Relaxed structures: LuFe2O4

In LuFe2O4, the spins of the Fe atoms were started parallel, alternating in sign from one plane of Fe to the next, or absent. The atoms, the lattice and the sizes of the moments relaxed in each state.

LuFe2O4 (R-3m), spins ferromagnetic, unstable to distortion according to a learned potential, relaxed in PBEsol:
{"group": "R-3m", "cell": {"a": 3.428, "c": 24.692}, "sites": [["Fe", "6c", 0, 0, 0.2129], ["Lu", "3a", 0, 0, 0], ["O", "6c", 0, 0, 0.1265], ["O", "6c", 0, 0, 0.292]]}

LuFe2O4 (started in R-3m), spins alternating (10-10) planes, relaxed in PBEsol:
{"group": "P2/m", "cell": {"a": 5.821, "b": 3.403, "c": 8.606, "beta": 104.83}, "sites": [["Fe", "2m", 0.1903, 0, 0.6386], ["Fe", "2n", 0.3097, 0.5, 0.3613], ["Lu", "1a", 0, 0, 0], ["Lu", "1e", 0.5, 0.5, 0], ["O", "2m", 0.1484, 0, 0.3844], ["O", "2m", 0.2867, 0, 0.8739], ["O", "2n", 0.2133, 0.5, 0.1261], ["O", "2n", 0.3515, 0.5, 0.6155]]}

LuFe2O4 (R-3m), no spin, relaxed in PBEsol:
{"group": "R-3m", "cell": {"a": 3.253, "c": 24.928}, "sites": [["Fe", "6c", 0, 0, 0.2118], ["Lu", "3a", 0, 0, 0], ["O", "6c", 0, 0, 0.1342], ["O", "6c", 0, 0, 0.2885]]}
